Relaxed structures: AuAg2

Films of AuAg2 with (100) faces were cut to different thicknesses. Each has the bulk's composition, and bare surfaces. Indices refer to the conventional cell of the ordered crystal (Immm). On the cubic axes of the simpler crystal in which Ag and Au aren't told apart, (100) is of the type {110}. The in-plane lattice was held at the bulk's, and all atoms relaxed.

AuAg2 (Immm), relaxed in r2SCAN:
{"group": "Immm", "cell": {"a": 2.899, "b": 4.119, "c": 8.711}, "sites": [["Ag", "4i", 0, 0, 0.3332], ["Au", "2a", 0, 0, 0]]}

The (100) surface of AuAg2 (Immm), 5.7 Å film, relaxed in r2SCAN:
12
Lattice="8.7105 0 0 0 4.1215 0 0 0 17.271" pbc="T T F"
Ag 1.486 2.061 6.55
Ag 7.224 2.061 6.55
Au 4.355 2.061 6.621
Au 0 0 7.736
Ag 2.897 0 7.851
Ag 5.814 0 7.851
Ag 1.459 2.061 9.42
Ag 7.252 2.061 9.42
Au 4.355 2.061 9.535
Au 0 0 10.65
Ag 2.869 0 10.721
Ag 5.842 0 10.721

The (100) surface of AuAg2 (Immm), 5.7 Å film, relaxed in PBEsol:
12
Lattice="8.5968 0 0 0 4.0754 0 0 0 17.271" pbc="T T F"
Ag 1.46 2.038 6.566
Au 4.298 2.038 6.634
Ag 7.137 2.038 6.566
Au 0 0 7.769
Ag 2.862 0 7.863
Ag 5.735 0 7.863
Ag 1.437 2.038 9.408
Ag 7.16 2.038 9.408
Au 4.298 2.038 9.502
Au 0 0 10.637
Ag 2.838 0 10.705
Ag 5.758 0 10.705

The (100) surface of AuAg2 (Immm), 7.1 Å film, relaxed in r2SCAN:
15
Lattice="8.7105 0 0 0 4.1215 0 0 0 18.6947" pbc="T T F"
Ag 1.471 2.061 6.518
Au 4.355 2.061 6.542
Ag 7.239 2.061 6.518
Au 0 0 7.831
Ag 2.896 0 7.856
Ag 5.814 0 7.856
Ag 1.443 2.061 9.347
Au 4.355 2.061 9.347
Ag 7.267 2.061 9.347
Ag 2.896 0 10.838
Ag 5.814 0 10.838
Au 0 0 10.863
Ag 1.471 2.061 12.177
Au 4.355 2.061 12.153
Ag 7.239 2.061 12.177

The (100) surface of AuAg2 (Immm), 7.1 Å film, relaxed in PBEsol:
15
Lattice="8.5968 0 0 0 4.0754 0 0 0 18.6947" pbc="T T F"
Ag 1.447 2.038 6.549
Ag 7.15 2.038 6.549
Au 4.298 2.038 6.571
Au 0 0 7.859
Ag 2.861 0 7.873
Ag 5.736 0 7.873
Ag 1.426 2.038 9.347
Au 4.298 2.038 9.347
Ag 7.171 2.038 9.347
Au 0 0 10.836
Ag 2.861 0 10.822
Ag 5.736 0 10.822
Ag 1.447 2.038 12.146
Au 4.298 2.038 12.124
Ag 7.15 2.038 12.146

The (100) surface of AuAg2 (Immm), 8.5 Å film, relaxed in r2SCAN:
18
Lattice="8.7105 0 0 0 4.1215 0 0 0 20.1184" pbc="T T F"
Ag 1.473 2.061 6.511
Ag 7.238 2.061 6.511
Au 4.355 2.061 6.58
Au 0 0 7.781
Ag 2.894 0 7.838
Ag 5.816 0 7.838
Ag 1.454 2.061 9.35
Au 4.355 2.061 9.416
Ag 7.256 2.061 9.35
Au 0 0 10.703
Ag 2.901 0 10.768
Ag 5.809 0 10.768
Ag 1.461 2.061 12.28
Au 4.355 2.061 12.337
Ag 7.249 2.061 12.28
Au 0 0 13.538
Ag 2.882 0 13.607
Ag 5.828 0 13.607

The (100) surface of AuAg2 (Immm), 8.5 Å film, relaxed in PBEsol:
18
Lattice="8.5968 0 0 0 4.0754 0 0 0 20.1184" pbc="T T F"
Ag 1.45 2.038 6.553
Au 4.298 2.038 6.615
Ag 7.147 2.038 6.553
Au 0 0 7.826
Ag 2.859 0 7.868
Ag 5.738 0 7.868
Ag 1.435 2.038 9.357
Au 4.298 2.038 9.409
Ag 7.162 2.038 9.357
Au 0 0 10.709
Ag 2.864 0 10.761
Ag 5.733 0 10.761
Ag 1.44 2.038 12.25
Au 4.298 2.038 12.293
Ag 7.157 2.038 12.25
Au 0 0 13.504
Ag 2.848 0 13.566
Ag 5.749 0 13.566

The (100) surface of AuAg2 (Immm), 10.0 Å film, relaxed in r2SCAN:
21
Lattice="8.7105 0 0 0 4.1215 0 0 0 21.542" pbc="T T F"
Ag 1.464 2.061 6.496
Ag 7.247 2.061 6.496
Au 4.355 2.061 6.55
Au 0 0 7.799
Ag 2.891 0 7.826
Ag 5.82 0 7.826
Ag 1.448 2.061 9.333
Ag 7.263 2.061 9.333
Au 4.355 2.061 9.366
Au 0 0 10.771
Ag 2.89 0 10.771
Ag 5.82 0 10.771
Ag 1.448 2.061 12.209
Au 4.355 2.061 12.176
Ag 7.263 2.061 12.209
Au 0 0 13.743
Ag 2.891 0 13.716
Ag 5.82 0 13.716
Ag 1.464 2.061 15.046
Au 4.355 2.061 14.992
Ag 7.247 2.061 15.046

The (100) surface of AuAg2 (Immm), 10.0 Å film, relaxed in PBEsol:
21
Lattice="8.5968 0 0 0 4.0754 0 0 0 21.542" pbc="T T F"
Ag 1.442 2.038 6.542
Ag 7.155 2.038 6.542
Au 4.298 2.038 6.59
Au 0 0 7.847
Ag 2.856 0 7.861
Ag 5.741 0 7.861
Ag 1.43 2.038 9.348
Ag 7.167 2.038 9.348
Au 4.298 2.038 9.373
Au 0 0 10.771
Ag 2.856 0 10.771
Ag 5.741 0 10.771
Ag 1.43 2.038 12.194
Au 4.298 2.038 12.169
Ag 7.167 2.038 12.194
Au 0 0 13.695
Ag 2.856 0 13.681
Ag 5.741 0 13.681
Ag 1.442 2.038 15
Au 4.298 2.038 14.952
Ag 7.155 2.038 15
